Relaxed structures from a DFT study of B on Ga's site in ZnInGaO4 (R3m)

They can include metastable forms and reference structures, such as a clean host or a free molecule. Learned potentials proposed many of the starting structures, and made any amorphous part.

A periodic cell (BGa8In9O36Zn9, charge +2), relaxed in r2SCAN:
63
Lattice="-4.966 -8.6013 0 4.966 -8.6013 0 -1.6553 -4.7785 8.5883" pbc="T T T"
Zn 1.672 -14.246 0.036
Zn 0.064 -11.508 0.023
Zn -1.64 -8.59 0.033
Zn 1.651 -8.618 0.023
Zn -4.901 -8.528 0
Zn -0.027 -5.718 0.014
Zn 3.29 -5.739 0.013
O 1.626 -6.699 0.539
O 0.04 -15.226 0.563
O -1.587 -12.424 0.57
O -3.302 -9.555 0.553
O 0.006 -9.637 0.598
O 3.381 -9.553 0.613
O -1.717 -6.649 0.617
O 0.037 -3.764 0.63
O 2.034 -12.199 0.68
O 2.507 -11.926 2.094
O 0.042 -17.136 2.521
Ga -0.021 -15.212 2.534
O -1.704 -14.361 2.489
O 0.184 -11.765 2.539
O -3.223 -11.475 2.516
Ga 0.038 -9.658 2.538
Ga -3.275 -9.55 2.513
Ga 3.312 -9.415 2.498
O -1.617 -8.591 2.513
O 1.634 -8.599 2.487
Ga 1.633 -6.709 2.527
Ga -1.7 -6.618 2.539
O 0.008 -5.755 2.512
Ga 0.143 -3.897 2.516
O 1.499 -14.026 2.552
Ga -1.6 -12.478 2.558
B 1.411 -12.558 2.94
O -5.053 -12.357 4.392
O 1.665 -12.408 4.361
O 3.315 -9.68 4.367
O -1.7 -6.651 4.44
O -3.317 -15.319 4.499
O -0.022 -15.273 4.48
O -1.645 -12.442 4.514
O -3.311 -9.582 4.458
O 0.008 -9.648 4.451
In 0.009 -17.21 5.467
In 1.636 -14.332 5.528
In -1.647 -8.617 5.467
In 1.647 -8.631 5.54
In -0.015 -5.741 5.538
In -1.673 -14.354 5.591
In -3.314 -11.458 5.553
In -0.036 -11.479 5.622
In 3.311 -11.464 5.618
O -3.291 -7.647 6.529
O -1.623 -16.322 6.626
O -3.348 -13.362 6.62
O 0.019 -13.395 6.634
O -4.972 -10.458 6.645
O -1.683 -10.481 6.639
O 1.652 -10.533 6.606
O -0.025 -7.669 6.589
O -1.677 -4.772 6.601
Zn -3.031 -7.494 8.388
Zn -4.873 -16.234 8.567

A periodic cell (BGa8In9O36Zn9, charge +1, atomic moments summing to 0.9 μB), relaxed in r2SCAN:
63
Lattice="-4.966 -8.6013 0 4.966 -8.6013 0 -1.6553 -4.7785 8.5883" pbc="T T T"
Zn -1.631 -14.323 0.027
Zn 3.282 -11.487 0.025
Zn 1.654 -8.622 0.025
Zn -3.289 -5.699 0.011
Zn -0.026 -5.721 0.03
Zn 0.008 -17.2 0.082
O 1.666 -6.694 0.541
O 0.06 -15.247 0.607
O -1.613 -12.383 0.593
O -3.286 -9.576 0.557
O -0.018 -9.605 0.592
O 3.304 -9.618 0.605
O -1.718 -6.698 0.606
O -0.033 -3.77 0.603
O -0.011 -17.195 2.442
O -0.003 -5.742 2.44
O -1.65 -14.334 2.529
O 1.657 -13.902 2.474
Ga -1.552 -12.429 2.532
O 0.381 -11.689 2.463
O 2.929 -11.691 2.463
Ga -3.309 -9.56 2.545
Ga 0.052 -9.644 2.532
O 1.653 -8.608 2.521
Ga 1.653 -6.689 2.514
Ga -1.684 -6.619 2.546
Ga -0.075 -3.846 2.537
Ga 0.038 -15.216 2.558
O -3.299 -11.49 2.559
Ga 3.263 -9.622 2.556
O -1.635 -8.603 2.56
B 1.643 -12.422 2.955
O -3.354 -15.272 4.45
O -5.032 -12.431 4.448
O 1.65 -12.419 4.434
O -1.624 -18.221 4.47
O 0.07 -15.301 4.48
O -1.576 -12.382 4.46
O 0.002 -9.649 4.459
O -3.351 -9.532 4.511
O -1.693 -6.645 4.462
In -1.658 -14.332 5.477
In -3.308 -11.477 5.485
In -1.648 -8.614 5.49
In 1.648 -8.608 5.479
In 1.659 -14.33 5.594
In 3.314 -11.479 5.595
In -0.008 -5.734 5.588
In -0.005 -17.218 5.745
In -0.011 -11.463 5.664
O -1.743 -16.2 6.532
O -3.293 -13.365 6.585
O -0.003 -13.395 6.631
O -4.945 -10.62 6.608
O -1.686 -10.5 6.643
O 1.666 -10.507 6.632
O -0.012 -7.676 6.588
O -3.227 -7.619 6.631
O -1.678 -4.772 6.663
O -0.011 -17.192 8.353
Zn -1.655 -16.235 8.534
Zn -3.312 -13.382 8.574
Zn 0.001 -7.653 8.577

A periodic cell (BGa8In9O36Zn9, charge +2), relaxed in r2SCAN:
63
Lattice="-4.966 -8.6013 0 4.966 -8.6013 0 -1.6553 -4.7785 8.5883" pbc="T T T"
Zn -1.641 -8.604 0.03
Zn -0.037 -5.712 0.025
Zn 1.627 -2.88 0
Zn -0.007 -0.038 0.033
O -0.021 -15.296 0.509
O -1.665 -12.427 0.536
O -3.31 -9.575 0.547
O 1.612 -6.724 0.537
O 0.028 -9.636 0.556
O -1.715 -6.662 0.59
O 1.666 -12.402 0.677
O 3.301 -9.67 0.689
O -0.109 -3.754 0.711
B 1.415 -12.556 2.105
O 1.494 -14.036 2.448
O 0.037 -17.146 2.493
Ga -0.02 -15.22 2.489
O -1.699 -14.357 2.478
Ga -1.605 -12.469 2.514
O 0.182 -11.754 2.466
O -3.249 -11.484 2.515
Ga 0.048 -9.662 2.5
Ga -3.27 -9.555 2.509
O -1.608 -8.603 2.465
O 1.634 -8.594 2.536
Ga 1.63 -6.706 2.521
Ga -1.696 -6.633 2.51
O 0.002 -5.758 2.505
Ga 3.303 -9.424 2.574
Ga 0.107 -3.9 2.603
O 2.519 -11.946 2.953
O 2.017 -12.226 4.324
O -1.597 -18.213 4.434
O 0.039 -15.24 4.442
O 0.005 -9.629 4.427
O -1.688 -6.655 4.422
O -3.311 -15.282 4.486
O -4.967 -12.368 4.476
O -1.591 -12.406 4.476
O -3.279 -9.554 4.454
In 0.045 -17.167 5.468
In -1.637 -14.322 5.532
In 1.695 -14.321 5.492
In -3.253 -11.445 5.547
In -1.639 -8.595 5.501
In 1.658 -8.605 5.499
In 0.007 -11.429 5.568
In 0.017 -5.731 5.567
In 3.416 -11.409 5.739
O -1.621 -16.266 6.551
O -3.286 -13.352 6.621
O 0.103 -13.34 6.562
O -1.637 -10.466 6.644
O 1.665 -10.506 6.595
O -4.881 -10.428 6.635
O -0.016 -7.664 6.595
O -3.296 -7.621 6.585
O -1.665 -4.779 6.622
Zn -1.699 -16.279 8.496
Zn 1.626 -16.266 8.506
Zn -0.025 -19.117 8.576
Zn 0.007 -13.406 8.571
Zn 1.599 -10.521 8.585

A periodic cell (BGa24In25O100Zn25), relaxed in r2SCAN:
175
Lattice="-8.2766 -4.7785 8.5883 0 9.557 8.5883 -8.2766 4.7785 -8.5883" pbc="T T T"
Zn -8.274 4.777 -8.553
O -8.273 4.776 -6.138
Ga -9.923 3.821 -6.031
Ga -6.623 3.823 -6.032
Ga -8.271 6.682 -6.031
O -9.898 3.833 -4.088
O -6.647 3.837 -4.09
O -8.27 6.655 -4.088
In -9.93 1.892 -3.092
In -6.614 1.896 -3.092
In -11.594 4.778 -3.091
In -4.95 4.779 -3.092
In -9.936 7.651 -3.091
In -6.604 7.652 -3.091
In -13.236 1.908 -3.014
In -3.31 1.91 -3.012
In -8.271 10.508 -3.014
In -8.272 4.775 -2.74
O -8.273 2.707 -2.032
O -11.574 2.866 -1.973
O -4.97 2.868 -1.972
O -10.061 5.808 -2.032
O -6.481 5.81 -2.032
O -8.269 8.59 -1.973
O -8.272 4.775 -0.288
Zn -13.236 0.002 0.007
Zn -9.912 0.03 -0.002
Zn -6.629 0.033 -0.007
Zn -3.309 0.003 0.006
Zn -14.89 2.866 0.005
Zn -11.547 2.884 -0.001
Zn -8.269 2.894 -0.041
Zn -4.999 2.886 0.003
Zn -1.657 2.864 0.006
Zn -13.202 5.726 -0.007
Zn -9.901 5.716 -0.042
Zn -6.641 5.713 -0.042
Zn -3.344 5.724 -0.006
Zn -11.56 8.57 -0.007
Zn -8.272 8.557 -0.001
Zn -4.983 8.568 -0.002
Zn -9.927 11.461 0.005
Zn -6.62 11.46 0.007
O -13.212 1.926 0.556
O -9.87 1.939 0.596
O -6.671 1.94 0.601
O -3.335 1.925 0.56
O -11.527 4.808 0.598
O -5.016 4.807 0.601
O -9.928 7.578 0.598
O -6.614 7.577 0.596
O -8.274 10.477 0.556
Ga -11.559 -0.934 2.526
Ga -8.272 -0.928 2.536
Ga -4.984 -0.937 2.527
O -13.233 0.002 2.523
O -3.311 0.001 2.527
O -9.904 0.068 2.533
O -6.637 0.067 2.528
Ga -13.216 1.922 2.516
Ga -3.327 1.921 2.523
Ga -9.864 2.028 2.537
Ga -6.676 2.023 2.545
O -14.886 2.869 2.523
O -11.553 2.88 2.501
O -4.99 2.881 2.507
O -1.657 2.866 2.527
O -8.27 3.305 2.51
Ga -14.859 4.786 2.523
Ga -11.446 4.768 2.541
Ga -5.091 4.769 2.545
Ga -1.681 4.784 2.527
O -9.542 5.508 2.511
O -6.998 5.508 2.51
O -13.162 5.713 2.523
O -3.377 5.714 2.528
Ga -9.853 7.527 2.541
Ga -6.689 7.527 2.537
Ga -13.209 7.626 2.534
Ga -3.333 7.627 2.536
O -11.53 8.541 2.523
O -5.012 8.542 2.533
O -8.271 8.564 2.501
Ga -11.575 10.474 2.523
Ga -8.273 10.483 2.516
Ga -4.971 10.476 2.526
O -9.927 11.456 2.523
O -6.619 11.457 2.522
B -8.269 4.774 2.993
O -13.177 1.943 4.445
O -8.271 10.438 4.445
O -11.559 -0.963 4.473
O -8.271 -0.962 4.491
O -4.983 -0.967 4.473
O -3.367 1.943 4.45
O -9.864 1.955 4.473
O -6.68 1.951 4.481
O -14.885 4.8 4.471
O -11.512 4.807 4.476
O -8.269 4.773 4.475
O -5.03 4.809 4.481
O -1.655 4.798 4.473
O -13.239 7.643 4.489
O -9.92 7.565 4.475
O -6.626 7.564 4.473
O -3.303 7.643 4.491
O -11.6 10.49 4.471
O -4.946 10.491 4.473
In -9.919 0.003 5.547
In -6.624 -0.001 5.55
In -3.311 5.736 5.55
In -4.963 8.587 5.547
In -8.274 -2.873 5.569
In -11.567 2.872 5.556
In -8.272 2.858 5.639
In -4.976 2.872 5.56
In -13.229 5.736 5.551
In -9.932 5.734 5.632
In -6.612 5.734 5.639
In -14.894 8.599 5.569
In -11.583 8.588 5.551
In -8.272 8.58 5.555
In -1.649 8.601 5.569
O -9.929 -1.911 6.622
O -6.616 -1.916 6.623
O -8.271 0.935 6.641
O -11.56 0.956 6.603
O -4.983 0.955 6.604
O -13.221 3.838 6.605
O -9.921 3.826 6.647
O -3.319 3.837 6.604
O -14.891 6.686 6.623
O -11.597 6.695 6.643
O -8.274 6.678 6.647
O -4.946 6.695 6.642
O -1.65 6.687 6.623
O -9.935 9.53 6.605
O -6.609 9.532 6.603
O -13.236 9.553 6.623
O -3.31 9.553 6.622
O -6.623 3.823 6.65
Zn -8.276 0.936 8.617
Zn -9.939 3.817 8.631
Zn -6.608 3.815 8.635
Zn -11.598 6.696 8.62
Zn -8.275 6.699 8.631
Zn -4.949 6.699 8.618
O -8.273 -2.85 9.157
O -9.959 0.003 9.156
O -6.588 0.006 9.153
O -11.598 2.854 9.152
O -8.275 2.861 9.153
O -4.946 2.855 9.15
O -13.248 5.7 9.156
O -9.933 5.734 9.155
O -6.615 5.736 9.153
O -3.299 5.702 9.153
O -14.878 8.589 9.156
O -11.561 8.622 9.156
O -8.271 8.616 9.152
O -4.982 8.623 9.156
O -1.669 8.589 9.157
O -8.271 0.943 11.081
Ga -8.273 2.859 11.126
O -9.941 3.813 11.094
O -6.603 3.812 11.092
Ga -9.935 5.736 11.126
Ga -6.613 5.734 11.126
O -11.594 6.693 11.081
O -8.273 6.702 11.094
O -4.952 6.691 11.081
O -8.272 2.864 13.074
O -9.931 5.733 13.075
O -6.616 5.731 13.074
O -8.272 4.775 15.225

A periodic cell (BGa24In25O100Zn25, charge +2), relaxed in r2SCAN:
175
Lattice="-8.2766 -4.7785 8.5883 0 9.557 8.5883 -8.2766 4.7785 -8.5883" pbc="T T T"
Ga -9.932 3.82 -6.072
Ga -6.622 3.822 -6.081
O -8.277 4.775 -6.073
Ga -8.275 6.685 -6.08
O -9.937 3.817 -4.11
O -6.624 3.806 -4.121
O -8.289 6.694 -4.12
In -13.242 1.909 -3.067
In -8.275 4.777 -3.087
In -4.949 4.772 -3.107
In -6.618 7.662 -3.099
In -9.932 1.911 -3.033
In -6.623 1.918 -3.026
In -3.302 1.911 -3.04
In -11.586 4.774 -3.033
In -9.925 7.639 -3.024
In -8.27 10.517 -3.039
O -6.599 5.744 -2.051
O -11.591 2.863 -1.987
O -4.971 2.885 -1.965
O -8.262 8.586 -1.962
O -8.274 2.909 -1.933
O -9.892 5.71 -1.934
Zn -6.354 5.884 -0.188
Zn -9.922 0.036 -0.027
Zn -6.624 0.032 -0.016
Zn -11.602 2.858 -0.02
Zn -8.282 2.93 0.029
Zn -4.96 2.867 -0.007
Zn -13.205 5.723 -0.026
Zn -9.882 5.697 0.026
Zn -11.559 8.578 -0.017
Zn -8.273 8.602 -0.002
O -13.251 1.905 0.536
O -3.313 1.915 0.543
O -8.273 10.507 0.541
O -9.905 1.958 0.553
O -6.669 1.98 0.598
O -11.533 4.777 0.554
O -4.936 4.825 0.623
O -9.897 7.566 0.596
O -6.562 7.643 0.622
O -7.919 4.985 0.652
O -7.451 5.259 2.067
Ga -11.561 -0.927 2.505
Ga -8.266 -0.929 2.506
Ga -4.978 -0.941 2.508
O -13.241 -0.01 2.513
O -3.306 -0.011 2.498
O -9.913 0.051 2.493
O -6.625 0.058 2.491
Ga -13.267 1.894 2.502
Ga -3.282 1.877 2.517
Ga -9.962 1.962 2.53
Ga -6.674 1.997 2.528
O -11.628 2.842 2.492
O -4.94 2.824 2.501
O -14.904 2.869 2.508
O -1.651 2.862 2.498
O -8.458 3.163 2.525
Ga -11.558 4.724 2.533
Ga -4.818 4.687 2.501
Ga -14.859 4.782 2.506
Ga -1.592 4.771 2.523
O -9.767 5.43 2.524
O -13.188 5.72 2.493
O -3.244 5.737 2.51
Ga -9.882 7.549 2.528
Ga -13.213 7.637 2.506
Ga -3.277 7.661 2.514
Ga -6.625 7.811 2.5
O -11.537 8.56 2.492
O -8.299 8.637 2.494
O -4.928 8.65 2.508
Ga -11.577 10.488 2.506
Ga -8.289 10.548 2.515
Ga -4.939 10.565 2.521
O -9.936 11.473 2.496
O -6.621 11.469 2.497
B -8.54 4.629 2.915
O -8.271 4.784 4.335
O -6.677 1.965 4.434
O -5.061 4.837 4.355
O -6.619 7.533 4.355
O -9.912 7.566 4.436
O -11.568 -0.957 4.462
O -8.274 -0.946 4.456
O -4.97 -0.945 4.458
O -13.238 1.916 4.459
O -9.936 1.921 4.484
O -3.299 1.909 4.481
O -14.888 4.79 4.463
O -11.578 4.772 4.487
O -1.638 4.764 4.477
O -13.232 7.64 4.457
O -3.305 7.647 4.455
O -11.578 10.503 4.456
O -8.271 10.519 4.479
O -4.969 10.531 4.475
In -8.269 -2.865 5.526
In -9.924 -0.003 5.543
In -6.622 -0.002 5.522
In -4.973 2.865 5.51
In -13.241 5.739 5.543
In -3.295 5.746 5.516
In -14.891 8.606 5.525
In -11.587 8.602 5.521
In -8.282 8.594 5.511
In -4.945 8.606 5.516
In -1.645 8.608 5.536
In -11.599 2.86 5.556
In -8.293 2.856 5.568
In -9.951 5.725 5.58
In -6.627 5.729 5.574
O -9.927 -1.91 6.597
O -6.617 -1.91 6.586
O -11.596 0.947 6.613
O -8.262 0.951 6.601
O -4.976 0.971 6.583
O -13.251 3.818 6.616
O -9.909 3.833 6.605
O -6.623 3.831 6.571
O -3.341 3.84 6.578
O -14.894 6.693 6.597
O -11.587 6.707 6.603
O -8.268 6.682 6.574
O -4.964 6.69 6.572
O -1.655 6.692 6.593
O -9.923 9.539 6.584
O -6.62 9.521 6.578
O -13.238 9.557 6.585
O -3.308 9.555 6.594
Zn -9.922 -1.921 8.563
Zn -6.624 -1.917 8.552
Zn -8.231 0.948 8.572
Zn -11.494 0.972 8.569
Zn -9.895 3.84 8.591
Zn -6.592 3.819 8.569
Zn -13.175 3.887 8.575
Zn -14.899 6.7 8.562
Zn -11.569 6.73 8.576
Zn -8.259 6.713 8.574
Zn -4.946 6.698 8.567
Zn -1.654 6.693 8.562
Zn -13.247 9.556 8.551
Zn -3.307 9.554 8.562
O -8.272 -2.873 9.133
O -9.889 -0.01 9.139
O -6.579 -0.007 9.13
O -11.567 2.873 9.137
O -8.249 2.864 9.122
O -4.94 2.856 9.119
O -6.608 5.737 9.105
O -3.3 5.709 9.122
O -13.229 5.772 9.138
O -9.918 5.754 9.12
O -14.898 8.606 9.132
O -11.572 8.64 9.13
O -8.271 8.628 9.119
O -4.98 8.619 9.123
O -1.654 8.601 9.133
O -8.236 0.959 11.081
Ga -8.247 2.874 11.099
O -9.904 3.836 11.07
O -6.59 3.825 11.066
Ga -6.604 5.74 11.085
Ga -9.909 5.752 11.097
O -11.561 6.719 11.076
O -8.255 6.712 11.062
O -4.948 6.696 11.064
O -8.269 2.868 13.048
O -9.926 5.74 13.046
O -6.617 5.737 13.035
O -8.268 4.782 15.178
Zn -8.277 4.777 17.146

A periodic cell (BGa8In9O36Zn9), relaxed in r2SCAN:
63
Lattice="-4.966 -8.6013 0 4.966 -8.6013 0 -1.6553 -4.7785 8.5883" pbc="T T T"
Zn -0.022 -5.708 0.008
Zn -1.649 -14.291 0.062
Zn -4.951 -8.599 0.079
Zn 1.633 -8.61 0.063
O 0.043 -15.255 0.581
O -1.612 -12.354 0.59
O 1.652 -12.412 0.553
O -3.278 -9.565 0.555
O -0.027 -9.61 0.589
O 3.311 -9.601 0.58
O -1.699 -6.667 0.571
O 1.646 -6.671 0.554
O -0.033 -3.777 0.572
B 1.656 -12.413 2.055
O -0.008 -17.189 2.481
Ga 0.054 -15.18 2.519
O -1.651 -14.316 2.49
O 1.667 -13.918 2.451
Ga -1.545 -12.408 2.534
O 0.364 -11.665 2.461
O 2.96 -11.672 2.457
O -3.312 -11.489 2.512
Ga -3.294 -9.557 2.511
Ga 0.051 -9.642 2.532
Ga 3.247 -9.645 2.518
O -1.631 -8.573 2.515
O 1.65 -8.593 2.488
Ga 1.652 -6.672 2.518
Ga -1.695 -6.587 2.527
O -0.003 -5.718 2.485
Ga -0.101 -3.82 2.528
O -1.654 -18.209 4.43
O 0.054 -15.253 4.431
O -3.315 -15.278 4.465
O -5.011 -12.389 4.454
O -1.601 -12.373 4.454
O -3.301 -9.555 4.457
O -0.006 -9.613 4.453
O -1.699 -6.65 4.454
O 1.643 -12.407 4.768
In 0.001 -17.195 5.449
In -1.646 -14.313 5.508
In -3.308 -11.458 5.499
In -1.653 -8.592 5.493
In 1.65 -8.605 5.509
In 1.655 -14.282 5.615
In 3.275 -11.478 5.614
In -0.008 -5.717 5.551
In 0.029 -11.474 5.656
O -1.637 -16.246 6.539
O -3.301 -13.352 6.591
O -4.966 -10.483 6.575
O -1.671 -10.49 6.622
O -0.01 -7.651 6.59
O -3.326 -7.644 6.571
O -0.086 -13.428 6.702
O 1.664 -10.397 6.701
O -1.586 -4.807 6.705
Zn -1.651 -16.237 8.489
Zn -4.963 -10.502 8.517
Zn -3.312 -7.641 8.512
Zn -4.963 -16.249 8.587
Zn -3.297 -13.363 8.587

A periodic cell (BGa8In9O36Zn9), relaxed in r2SCAN:
63
Lattice="-4.966 -8.6013 0 4.966 -8.6013 0 -1.6553 -4.7785 8.5883" pbc="T T T"
Zn -1.627 -14.324 0.018
Zn 1.654 -8.637 0.021
Zn -0.036 -5.719 0.021
Zn 0.001 -17.204 0.08
O 1.669 -6.698 0.528
O 0.035 -15.263 0.617
O -1.631 -12.392 0.588
O -3.289 -9.578 0.552
O -0.022 -9.599 0.592
O 3.303 -9.61 0.616
O -1.723 -6.702 0.595
O -0.035 -3.77 0.594
O 0.002 -5.74 2.413
O -0.007 -17.199 2.455
O -1.653 -14.334 2.534
O 1.653 -13.904 2.497
Ga -1.557 -12.428 2.522
O 0.37 -11.685 2.472
O 2.934 -11.684 2.503
O -3.299 -11.489 2.548
Ga 0.051 -9.645 2.523
O 1.653 -8.606 2.525
Ga 1.652 -6.69 2.503
Ga -1.69 -6.609 2.52
Ga -0.091 -3.839 2.521
Ga 0.04 -15.223 2.566
Ga -3.312 -9.559 2.553
Ga 3.271 -9.626 2.566
O -1.639 -8.607 2.559
B 1.647 -12.423 2.959
O -3.36 -15.268 4.438
O 1.63 -12.416 4.45
O -1.666 -6.629 4.428
O -0.056 -3.845 4.428
O -1.619 -18.202 4.48
O 0.056 -15.303 4.48
O -1.578 -12.385 4.453
O 0.004 -9.648 4.453
O -3.359 -9.536 4.513
In -1.655 -14.333 5.466
In -3.308 -11.477 5.47
In -1.649 -8.602 5.467
In 1.65 -8.607 5.472
In 1.665 -14.33 5.566
In 3.307 -11.482 5.56
In -0.009 -5.732 5.59
In -0.009 -11.466 5.666
In 0.016 -17.213 5.862
O -1.77 -16.181 6.528
O -3.292 -13.366 6.582
O -0.005 -13.401 6.63
O -4.954 -10.667 6.576
O -1.683 -10.499 6.633
O 1.668 -10.5 6.628
O -0.008 -7.677 6.583
O -3.175 -7.589 6.575
O -1.672 -4.77 6.653
O -0.016 -17.2 8.318
Zn -1.65 -16.255 8.541
Zn -0.011 -19.087 8.576
Zn 1.613 -16.26 8.576
Zn -3.314 -13.387 8.574
Zn -0.009 -7.659 8.575

A periodic cell (BGa8In9O36Zn9, charge +2), relaxed in HSE06:
63
Lattice="-4.966 -8.6013 0 4.966 -8.6013 0 -1.6553 -4.7785 8.5883" pbc="T T T"
Zn 1.664 -14.295 0.028
Zn 0.028 -11.493 0.026
Zn -1.643 -8.585 0.037
Zn 1.658 -8.614 0.014
Zn -0.005 -5.718 0.003
O 1.644 -6.698 0.538
O 0.023 -15.242 0.558
O -1.606 -12.439 0.56
O -3.299 -9.554 0.562
O 0.012 -9.626 0.62
O 3.383 -9.556 0.64
O -1.699 -6.64 0.634
O 1.987 -12.23 0.673
O 0.036 -3.766 0.658
O 2.442 -11.966 2.045
O 0.06 -17.119 2.523
Ga -0.016 -15.211 2.541
O -1.698 -14.363 2.517
O -3.199 -11.467 2.525
Ga 0.042 -9.633 2.547
Ga -3.267 -9.539 2.524
Ga 3.335 -9.365 2.511
O -1.616 -8.589 2.521
O 1.645 -8.581 2.503
Ga 1.645 -6.706 2.532
Ga -1.678 -6.623 2.545
O 0.033 -5.758 2.519
Ga 0.193 -3.905 2.528
O 1.465 -14.044 2.558
Ga -1.592 -12.483 2.558
O 0.154 -11.776 2.552
B 1.384 -12.574 2.923
O 1.654 -12.419 4.342
O -5.042 -12.356 4.378
O 3.328 -9.667 4.359
O 0.009 -9.633 4.449
O -1.694 -6.645 4.436
O -3.319 -15.314 4.516
O -0.027 -15.287 4.504
O -1.659 -12.447 4.527
O -3.313 -9.571 4.473
In 0.011 -17.207 5.502
In 1.635 -14.327 5.518
In -1.648 -8.61 5.477
In 1.651 -8.622 5.543
In -0.012 -5.736 5.546
In -1.672 -14.352 5.588
In -3.314 -11.456 5.556
In -0.032 -11.485 5.593
In 3.312 -11.463 5.571
O -3.276 -7.632 6.54
O -1.632 -16.316 6.623
O -3.351 -13.358 6.618
O 0.022 -13.39 6.623
O -4.975 -10.474 6.625
O -1.672 -10.483 6.622
O 1.656 -10.533 6.562
O -0.026 -7.665 6.58
O -1.672 -4.762 6.572
Zn -3.069 -7.516 8.427
Zn -4.883 -16.233 8.568
Zn -6.558 -13.316 8.571
Zn 1.645 -10.521 8.565

A periodic cell (BGa8In9O36Zn9, charge +1, net moment 1 μB), relaxed in HSE06:
63
Lattice="-4.966 -8.6013 0 4.966 -8.6013 0 -1.6553 -4.7785 8.5883" pbc="T T T"
Zn -1.649 -14.328 0.016
Zn -1.654 -8.597 0.01
Zn 1.649 -8.614 0.018
Zn -0.017 -5.728 0.017
Zn 1.65 -2.875 0.011
Zn 0.001 -17.205 0.065
O 1.639 -12.42 0.071
O -3.298 -9.568 0.55
O 0.034 -15.27 0.603
O -1.625 -12.398 0.597
O -0.011 -9.601 0.597
O 3.307 -9.601 0.604
O -1.699 -6.684 0.608
O 1.657 -6.693 0.551
O -0.03 -3.792 0.609
O -0.006 -17.202 2.502
Ga 0.036 -15.209 2.539
O -1.657 -14.337 2.525
O 1.657 -13.905 2.5
Ga -1.564 -12.438 2.539
O 0.376 -11.69 2.499
O 2.936 -11.691 2.499
O -3.303 -11.492 2.535
Ga -3.301 -9.565 2.526
Ga 0.056 -9.633 2.539
Ga 3.254 -9.634 2.54
O -1.633 -8.599 2.534
O 1.654 -8.602 2.524
Ga 1.653 -6.691 2.526
Ga -1.682 -6.611 2.547
O 0.004 -5.738 2.493
Ga -0.085 -3.842 2.548
B 1.651 -12.426 2.98
O -1.654 -18.221 4.454
O -3.328 -15.283 4.48
O 0.053 -15.264 4.453
O -5.013 -12.416 4.467
O -1.593 -12.393 4.466
O 1.651 -12.424 4.456
O -3.303 -9.563 4.483
O 0.001 -9.63 4.465
O -1.688 -6.656 4.466
In 0.005 -17.206 5.496
In -1.653 -14.328 5.505
In -3.304 -11.471 5.508
In -1.652 -8.607 5.509
In 1.647 -8.608 5.505
In 1.659 -14.336 5.587
In -0.005 -11.467 5.629
In 3.311 -11.475 5.586
In -0.005 -5.735 5.575
O -1.664 -16.244 6.531
O -3.297 -13.363 6.594
O -0.002 -13.393 6.62
O -4.958 -10.523 6.574
O -1.674 -10.502 6.624
O 1.665 -10.505 6.618
O -0.01 -7.669 6.595
O -3.296 -7.647 6.579
O -1.67 -4.771 6.638
Zn -1.728 -16.207 8.506
Zn -4.962 -10.579 8.543
Zn -3.258 -7.622 8.549

A periodic cell (BGa8In9O36Zn9, charge +2), relaxed in DD-RSH-CAM:
63
Lattice="-4.966 -8.6013 0 4.966 -8.6013 0 -1.6553 -4.7785 8.5883" pbc="T T T"
Zn 1.66 -14.316 0.029
Zn 0.012 -11.485 0.032
Zn -1.644 -8.586 0.046
Zn 1.662 -8.611 0.015
Zn -0.001 -5.719 0.005
O 1.648 -6.696 0.546
O 0.017 -15.248 0.564
O -1.613 -12.442 0.565
O -3.299 -9.551 0.573
O 0.015 -9.623 0.634
O -1.697 -6.639 0.647
O 1.957 -12.249 0.675
O 3.382 -9.558 0.656
O 0.033 -3.766 0.673
O 2.405 -11.988 2.025
O 0.064 -17.111 2.522
Ga -0.016 -15.208 2.545
O -1.696 -14.363 2.521
O -3.191 -11.465 2.524
Ga -3.264 -9.534 2.53
Ga 3.342 -9.333 2.517
O -1.616 -8.588 2.521
O 1.65 -8.571 2.504
Ga 1.65 -6.702 2.534
Ga -1.665 -6.628 2.549
O 0.042 -5.76 2.517
Ga 0.22 -3.915 2.531
O 1.45 -14.051 2.565
Ga -1.59 -12.486 2.559
O 0.141 -11.783 2.562
Ga 0.046 -9.617 2.551
B 1.37 -12.583 2.917
O 1.648 -12.424 4.329
O -5.03 -12.358 4.372
O 3.333 -9.654 4.357
O 0.011 -9.624 4.446
O -1.687 -6.646 4.433
O -3.316 -15.311 4.514
O -0.026 -15.293 4.507
O -1.664 -12.447 4.525
O -3.309 -9.566 4.473
In 0.017 -17.205 5.513
In 1.636 -14.328 5.51
In -1.648 -8.607 5.486
In 1.653 -8.617 5.544
In -0.008 -5.736 5.548
In -1.668 -14.35 5.581
In -3.309 -11.454 5.556
In -0.029 -11.487 5.575
In 3.317 -11.462 5.55
O 1.66 -10.535 6.539
O -3.27 -7.625 6.543
O -1.633 -16.311 6.614
O -3.348 -13.358 6.61
O 0.025 -13.387 6.611
O -4.973 -10.48 6.609
O -1.664 -10.485 6.611
O -0.023 -7.662 6.572
O -1.67 -4.757 6.554
Zn -3.099 -7.531 8.453
Zn -4.891 -16.231 8.577
Zn -6.562 -13.321 8.573
Zn 1.649 -10.521 8.56
